Relaxed structures: MgScNiCu

In MgScNiCu, one Sc atom in 8 was replaced by Zr, Cd or Hf. All runs used one cell of 32 atoms, in which the atoms and the lattice relaxed.

MgScNiCu (F-43m), relaxed in PBEsol (our DFT code):
{"group": "F-43m", "cell": {"a": 6.222}, "sites": [["Cu", "4c", 0.25, 0.25, 0.25], ["Mg", "4b", 0, 0, 0.5], ["Ni", "4d", 0.25, 0.25, 0.75], ["Sc", "4a", 0, 0, 0]]}

MgScNiCu (F-43m), relaxed in SG4 (VASP):
{"group": "F-43m", "cell": {"a": 6.239}, "sites": [["Cu", "4c", 0.25, 0.25, 0.25], ["Mg", "4b", 0, 0, 0.5], ["Ni", "4d", 0.25, 0.25, 0.75], ["Sc", "4a", 0, 0, 0]]}

MgScNiCu (F-43m), relaxed in r2SCAN+rVV10 (our DFT code):
{"group": "F-43m", "cell": {"a": 6.238}, "sites": [["Cu", "4c", 0.25, 0.25, 0.25], ["Mg", "4b", 0, 0, 0.5], ["Ni", "4d", 0.25, 0.25, 0.75], ["Sc", "4a", 0, 0, 0]]}

MgScNiCu (F-43m), relaxed in HSE06 (our DFT code):
{"group": "F-43m", "cell": {"a": 6.3}, "sites": [["Cu", "4c", 0.25, 0.25, 0.25], ["Mg", "4b", 0, 0, 0.5], ["Ni", "4d", 0.25, 0.25, 0.75], ["Sc", "4a", 0, 0, 0]]}

Zr substituting for Sc in MgScNiCu (F-43m), 1 in 8, relaxed in r2SCAN (our DFT code):
{"group": "F-43m", "cell": {"a": 12.524}, "sites": [["Cu", "16e", 0.125, 0.125, 0.875], ["Cu", "16e", 0.1251, 0.1251, 0.3749], ["Mg", "4c", 0.25, 0.25, 0.25], ["Mg", "4d", 0.25, 0.25, 0.75], ["Mg", "24f", 0, 0, 0.2509], ["Ni", "16e", 0.1234, 0.1234, 0.1234], ["Ni", "16e", 0.1252, 0.1252, 0.6252], ["Sc", "4b", 0, 0, 0.5], ["Sc", "24g", 0.0001, 0.25, 0.25], ["Zr", "4a", 0, 0, 0]]}

Zr substituting for Sc in MgScNiCu (F-43m), 1 in 8, relaxed in PBEsol (our DFT code):
{"group": "F-43m", "cell": {"a": 12.451}, "sites": [["Cu", "16e", 0.1249, 0.1249, 0.8751], ["Cu", "16e", 0.1251, 0.1251, 0.3749], ["Mg", "4c", 0.25, 0.25, 0.25], ["Mg", "4d", 0.25, 0.25, 0.75], ["Mg", "24f", 0, 0, 0.2509], ["Ni", "16e", 0.1234, 0.1234, 0.1234], ["Ni", "16e", 0.1252, 0.1252, 0.6252], ["Sc", "4b", 0, 0, 0.5], ["Sc", "24g", 0.0001, 0.25, 0.25], ["Zr", "4a", 0, 0, 0]]}

Zr substituting for Sc in MgScNiCu (F-43m), 1 in 8, relaxed in SG4 (VASP):
{"group": "F-43m", "cell": {"a": 12.481}, "sites": [["Cu", "16e", 0.1249, 0.1249, 0.8751], ["Cu", "16e", 0.125, 0.125, 0.375], ["Mg", "4c", 0.25, 0.25, 0.25], ["Mg", "4d", 0.25, 0.25, 0.75], ["Mg", "24f", 0, 0, 0.2508], ["Ni", "16e", 0.1233, 0.1233, 0.1233], ["Ni", "16e", 0.1252, 0.1252, 0.6252], ["Sc", "4b", 0, 0, 0.5], ["Sc", "24g", 0.0001, 0.25, 0.25], ["Zr", "4a", 0, 0, 0]]}

Zr substituting for Sc in MgScNiCu (F-43m), 1 in 8, relaxed in r2SCAN+rVV10 (our DFT code):
{"group": "F-43m", "cell": {"a": 12.481}, "sites": [["Cu", "16e", 0.125, 0.125, 0.875], ["Cu", "16e", 0.1251, 0.1251, 0.3749], ["Mg", "4c", 0.25, 0.25, 0.25], ["Mg", "4d", 0.25, 0.25, 0.75], ["Mg", "24f", 0, 0, 0.251], ["Ni", "16e", 0.1235, 0.1235, 0.1235], ["Ni", "16e", 0.1252, 0.1252, 0.6252], ["Sc", "4b", 0, 0, 0.5], ["Sc", "24g", 0.0001, 0.25, 0.25], ["Zr", "4a", 0, 0, 0]]}

Zr substituting for Sc in MgScNiCu (F-43m), 1 in 8, relaxed in HSE06 (our DFT code):
{"group": "F-43m", "cell": {"a": 12.599}, "sites": [["Cu", "16e", 0.1248, 0.1248, 0.8752], ["Cu", "16e", 0.1251, 0.1251, 0.3749], ["Mg", "4c", 0.25, 0.25, 0.25], ["Mg", "4d", 0.25, 0.25, 0.75], ["Mg", "24f", 0, 0, 0.2506], ["Ni", "16e", 0.1229, 0.1229, 0.1229], ["Ni", "16e", 0.1253, 0.1253, 0.6253], ["Sc", "4b", 0, 0, 0.5], ["Sc", "24g", 0.0002, 0.25, 0.25], ["Zr", "4a", 0, 0, 0]]}

Cd substituting for Sc in MgScNiCu (F-43m), 1 in 8, relaxed in r2SCAN (our DFT code):
{"group": "F-43m", "cell": {"a": 12.504}, "sites": [["Cd", "4a", 0, 0, 0], ["Cu", "16e", 0.1244, 0.1244, 0.8756], ["Cu", "16e", 0.1244, 0.1244, 0.3756], ["Mg", "4c", 0.25, 0.25, 0.25], ["Mg", "4d", 0.25, 0.25, 0.75], ["Mg", "24f", 0, 0, 0.2488], ["Ni", "16e", 0.1241, 0.1241, 0.6241], ["Ni", "16e", 0.1256, 0.1256, 0.1256], ["Sc", "4b", 0, 0, 0.5], ["Sc", "24g", 0.0007, 0.25, 0.25]]}

Cd substituting for Sc in MgScNiCu (F-43m), 1 in 8, relaxed in PBEsol (our DFT code):
{"group": "F-43m", "cell": {"a": 12.433}, "sites": [["Cd", "4a", 0, 0, 0], ["Cu", "16e", 0.1246, 0.1246, 0.3754], ["Cu", "16e", 0.1246, 0.1246, 0.8754], ["Mg", "4c", 0.25, 0.25, 0.25], ["Mg", "4d", 0.25, 0.25, 0.75], ["Mg", "24f", 0, 0, 0.2489], ["Ni", "16e", 0.1242, 0.1242, 0.6242], ["Ni", "16e", 0.1259, 0.1259, 0.1259], ["Sc", "4b", 0, 0, 0.5], ["Sc", "24g", 0.0007, 0.25, 0.25]]}

Cd substituting for Sc in MgScNiCu (F-43m), 1 in 8, relaxed in SG4 (VASP):
{"group": "F-43m", "cell": {"a": 12.465}, "sites": [["Cd", "4a", 0, 0, 0], ["Cu", "16e", 0.1245, 0.1245, 0.8755], ["Cu", "16e", 0.1246, 0.1246, 0.3754], ["Mg", "4c", 0.25, 0.25, 0.25], ["Mg", "4d", 0.25, 0.25, 0.75], ["Mg", "24f", 0, 0, 0.2489], ["Ni", "16e", 0.1242, 0.1242, 0.6242], ["Ni", "16e", 0.1258, 0.1258, 0.1258], ["Sc", "4b", 0, 0, 0.5], ["Sc", "24g", 0.0006, 0.25, 0.25]]}

Cd substituting for Sc in MgScNiCu (F-43m), 1 in 8, relaxed in r2SCAN+rVV10 (our DFT code):
{"group": "F-43m", "cell": {"a": 12.46}, "sites": [["Cd", "4a", 0, 0, 0], ["Cu", "16e", 0.1243, 0.1243, 0.3757], ["Cu", "16e", 0.1243, 0.1243, 0.8757], ["Mg", "4c", 0.25, 0.25, 0.25], ["Mg", "4d", 0.25, 0.25, 0.75], ["Mg", "24f", 0, 0, 0.2487], ["Ni", "16e", 0.124, 0.124, 0.624], ["Ni", "16e", 0.1255, 0.1255, 0.1255], ["Sc", "4b", 0, 0, 0.5], ["Sc", "24g", 0.0007, 0.25, 0.25]]}

Cd substituting for Sc in MgScNiCu (F-43m), 1 in 8, relaxed in HSE06 (our DFT code):
{"group": "F-43m", "cell": {"a": 12.587}, "sites": [["Cd", "4a", 0, 0, 0], ["Cu", "16e", 0.1244, 0.1244, 0.8756], ["Cu", "16e", 0.1245, 0.1245, 0.3755], ["Mg", "4c", 0.25, 0.25, 0.25], ["Mg", "4d", 0.25, 0.25, 0.75], ["Mg", "24f", 0, 0, 0.2484], ["Ni", "16e", 0.124, 0.124, 0.624], ["Ni", "16e", 0.1265, 0.1265, 0.1265], ["Sc", "4b", 0, 0, 0.5], ["Sc", "24g", 0.0008, 0.25, 0.25]]}

Hf substituting for Sc in MgScNiCu (F-43m), 1 in 8, relaxed in r2SCAN (our DFT code):
{"group": "F-43m", "cell": {"a": 12.513}, "sites": [["Cu", "16e", 0.1241, 0.1241, 0.8759], ["Cu", "16e", 0.125, 0.125, 0.375], ["Hf", "4a", 0, 0, 0], ["Mg", "4c", 0.25, 0.25, 0.25], ["Mg", "4d", 0.25, 0.25, 0.75], ["Mg", "24f", 0, 0, 0.2507], ["Ni", "16e", 0.1225, 0.1225, 0.1225], ["Ni", "16e", 0.1251, 0.1251, 0.6251], ["Sc", "4b", 0, 0, 0.5], ["Sc", "24g", 0, 0.25, 0.25]]}

Hf substituting for Sc in MgScNiCu (F-43m), 1 in 8, relaxed in PBEsol (our DFT code):
{"group": "F-43m", "cell": {"a": 12.442}, "sites": [["Cu", "16e", 0.1242, 0.1242, 0.8758], ["Cu", "16e", 0.125, 0.125, 0.375], ["Hf", "4a", 0, 0, 0], ["Mg", "4c", 0.25, 0.25, 0.25], ["Mg", "4d", 0.25, 0.25, 0.75], ["Mg", "24f", 0, 0, 0.2508], ["Ni", "16e", 0.1227, 0.1227, 0.1227], ["Ni", "16e", 0.1252, 0.1252, 0.6252], ["Sc", "4b", 0, 0, 0.5], ["Sc", "24g", 0, 0.25, 0.25]]}

Hf substituting for Sc in MgScNiCu (F-43m), 1 in 8, relaxed in SG4 (VASP):
{"group": "F-43m", "cell": {"a": 12.471}, "sites": [["Cu", "16e", 0.124, 0.124, 0.876], ["Cu", "16e", 0.125, 0.125, 0.375], ["Hf", "4a", 0, 0, 0], ["Mg", "4c", 0.25, 0.25, 0.25], ["Mg", "4d", 0.25, 0.25, 0.75], ["Mg", "24f", 0, 0, 0.2508], ["Ni", "16e", 0.1225, 0.1225, 0.1225], ["Ni", "16e", 0.1251, 0.1251, 0.6251], ["Sc", "4b", 0, 0, 0.5], ["Sc", "24g", 0, 0.25, 0.25]]}

Hf substituting for Sc in MgScNiCu (F-43m), 1 in 8, relaxed in r2SCAN+rVV10 (our DFT code):
{"group": "F-43m", "cell": {"a": 12.469}, "sites": [["Cu", "16e", 0.1241, 0.1241, 0.8759], ["Cu", "16e", 0.125, 0.125, 0.375], ["Hf", "4a", 0, 0, 0], ["Mg", "4c", 0.25, 0.25, 0.25], ["Mg", "4d", 0.25, 0.25, 0.75], ["Mg", "24f", 0, 0, 0.2507], ["Ni", "16e", 0.1227, 0.1227, 0.1227], ["Ni", "16e", 0.1251, 0.1251, 0.6251], ["Sc", "4b", 0, 0, 0.5], ["Sc", "24g", 0, 0.25, 0.25]]}

Hf substituting for Sc in MgScNiCu (F-43m), 1 in 8, relaxed in HSE06 (our DFT code):
{"group": "F-43m", "cell": {"a": 12.593}, "sites": [["Cu", "16e", 0.1242, 0.1242, 0.8758], ["Cu", "16e", 0.125, 0.125, 0.375], ["Hf", "4a", 0, 0, 0], ["Mg", "4c", 0.25, 0.25, 0.25], ["Mg", "4d", 0.25, 0.25, 0.75], ["Mg", "24f", 0, 0, 0.2505], ["Ni", "16e", 0.1223, 0.1223, 0.1223], ["Ni", "16e", 0.1253, 0.1253, 0.6253], ["Sc", "4b", 0, 0, 0.5], ["Sc", "24g", 0.0001, 0.25, 0.25]]}
